Relaxed structures: BaZnS2O8

In BaZnS2O8, every Ba atom was replaced by Sr or Pb. Each began in the structure of BaZnS2O8, and the atoms and the lattice relaxed within its symmetry.

BaZnS2O8 (P-3), relaxed in r2SCAN (VASP):
{"group": "P-3", "cell": {"a": 4.943, "c": 7.532}, "sites": [["Ba", "1a", 0, 0, 0], ["O", "2d", "1/3", "2/3", 0.0711], ["O", "6g", 0.0797, 0.3597, 0.3275], ["S", "2d", "1/3", "2/3", 0.2682], ["Zn", "1b", 0, 0, 0.5]]}

SrZnS2O8 (P-3), relaxed in PBEsol (VASP):
{"group": "P-3", "cell": {"a": 4.906, "c": 7.159}, "sites": [["O", "2d", "1/3", "2/3", 0.0419], ["O", "6g", 0.0801, 0.3532, 0.3131], ["S", "2d", "1/3", "2/3", 0.2495], ["Sr", "1a", 0, 0, 0], ["Zn", "1b", 0, 0, 0.5]]}

SrZnS2O8 (P-3), relaxed in r2SCAN (VASP):
{"group": "P-3", "cell": {"a": 4.895, "c": 7.18}, "sites": [["O", "2d", "1/3", "2/3", 0.046], ["O", "6g", 0.079, 0.3561, 0.3149], ["S", "2d", "1/3", "2/3", 0.2517], ["Sr", "1a", 0, 0, 0], ["Zn", "1b", 0, 0, 0.5]]}

SrZnS2O8 (P-3), relaxed in HSE06 (VASP):
{"group": "P-3", "cell": {"a": 4.983, "c": 7.195}, "sites": [["O", "2d", "1/3", "2/3", 0.0453], ["O", "6g", 0.1018, 0.3564, 0.3122], ["S", "2d", "1/3", "2/3", 0.2489], ["Sr", "1a", 0, 0, 0], ["Zn", "1b", 0, 0, 0.5]]}

PbZnS2O8 (P-3), relaxed in r2SCAN (VASP):
{"group": "P-3", "cell": {"a": 4.89, "c": 7.261}, "sites": [["O", "2d", "1/3", "2/3", 0.0524], ["O", "6g", 0.0742, 0.3582, 0.3192], ["Pb", "1a", 0, 0, 0], ["S", "2d", "1/3", "2/3", 0.2566], ["Zn", "1b", 0, 0, 0.5]]}

PbZnS2O8 (P-3), relaxed in HSE06 (VASP):
{"group": "P-3", "cell": {"a": 4.965, "c": 7.295}, "sites": [["O", "2d", "1/3", "2/3", 0.053], ["O", "6g", 0.0932, 0.3584, 0.3168], ["Pb", "1a", 0, 0, 0], ["S", "2d", "1/3", "2/3", 0.2544], ["Zn", "1b", 0, 0, 0.5]]}

PbZnS2O8 (P-3), held on the lattice of BaZnS2O8, relaxed in PBEsol (VASP):
{"group": "P-3", "cell": {"a": 4.945, "c": 7.484}, "sites": [["O", "2d", "1/3", "2/3", 0.0576], ["O", "6g", 0.0846, 0.3535, 0.3182], ["Pb", "1a", 0, 0, 0], ["S", "2d", "1/3", "2/3", 0.2575], ["Zn", "1b", 0, 0, 0.5]]}

PbZnS2O8 (P-3), held on the lattice of BaZnS2O8, relaxed in r2SCAN (VASP):
{"group": "P-3", "cell": {"a": 4.942, "c": 7.531}, "sites": [["O", "2d", "1/3", "2/3", 0.0628], ["O", "6g", 0.0848, 0.3564, 0.3204], ["Pb", "1a", 0, 0, 0], ["S", "2d", "1/3", "2/3", 0.2604], ["Zn", "1b", 0, 0, 0.5]]}

PbZnS2O8 (P-3), held on the lattice of BaZnS2O8, relaxed in HSE06 (VASP):
{"group": "P-3", "cell": {"a": 5.006, "c": 7.572}, "sites": [["O", "2d", "1/3", "2/3", 0.0638], ["O", "6g", 0.1036, 0.3568, 0.3183], ["Pb", "1a", 0, 0, 0], ["S", "2d", "1/3", "2/3", 0.2586], ["Zn", "1b", 0, 0, 0.5]]}
